Relaxed structures: Ca2CuO3

In Ca2CuO3, a fraction x of the Cu atoms was replaced by Cd. Every composition used one cell of 12 atoms with 2 of these sites, and the atoms and the lattice relaxed.

Ca4CdCuO6 (C2/m), spin-polarized, unstable to distortion according to a learned potential, relaxed in PBEsol (our DFT code):
{"group": "C2/m", "cell": {"a": 5.085, "b": 12.479, "c": 5.051, "beta": 101.43}, "sites": [["Ca", "4g", 0, 0.3493, 0], ["Ca", "4h", 0, 0.155, 0.5], ["Cd", "2a", 0, 0, 0], ["Cu", "2d", 0, 0.5, 0.5], ["O", "4g", 0, 0.1716, 0], ["O", "4h", 0, 0.338, 0.5], ["O", "4i", 0.2354, 0.5, 0.2683]]}

Ca4CdCuO6 (C2/m), spin-polarized, unstable to distortion according to a learned potential, relaxed in HSE06 (our DFT code):
{"group": "C2/m", "cell": {"a": 5.115, "b": 12.589, "c": 5.079, "beta": 101.0}, "sites": [["Ca", "4g", 0, 0.3482, 0], ["Ca", "4h", 0, 0.1561, 0.5], ["Cd", "2a", 0, 0, 0], ["Cu", "2d", 0, 0.5, 0.5], ["O", "4g", 0, 0.1709, 0], ["O", "4h", 0, 0.3391, 0.5], ["O", "4i", 0.2351, 0.5, 0.2675]]}

Ca4CdCuO6 (C2/m), spin-polarized, unstable to distortion according to a learned potential, relaxed in WC (SIESTA) (doubtful):
{"group": "C2/m", "cell": {"a": 5.082, "b": 12.539, "c": 5.057, "beta": 101.74}, "sites": [["Ca", "4g", 0, 0.3492, 0], ["Ca", "4h", 0, 0.1548, 0.5], ["Cd", "2a", 0, 0, 0], ["Cu", "2d", 0, 0.5, 0.5], ["O", "4g", 0, 0.1713, 0], ["O", "4h", 0, 0.3372, 0.5], ["O", "4i", 0.2355, 0.5, 0.2675]]}

Ca2CdO3 (Immm), relaxed in PBEsol (our DFT code):
{"group": "Immm", "cell": {"a": 3.23, "b": 4.074, "c": 12.881}, "sites": [["Ca", "4i", 0, 0, 0.343], ["Cd", "2a", 0, 0, 0], ["O", "2d", 0, 0.5, 0], ["O", "4i", 0, 0, 0.172]]}

Ca2CdO3 (Immm), relaxed in HSE06 (our DFT code):
{"group": "Immm", "cell": {"a": 3.268, "b": 4.071, "c": 13.018}, "sites": [["Ca", "4i", 0, 0, 0.3418], ["Cd", "2a", 0, 0, 0], ["O", "2d", 0, 0.5, 0], ["O", "4i", 0, 0, 0.1713]]}

Ca2CdO3 (started in Immm), relaxed in WC (SIESTA):
{"group": "C2/m", "cell": {"a": 5.216, "b": 12.849, "c": 3.221, "beta": 128.07}, "sites": [["Ca", "4g", 0, 0.3439, 0], ["Cd", "2a", 0, 0, 0], ["O", "2d", 0, 0.5, 0.5], ["O", "4g", 0, 0.1718, 0]]}
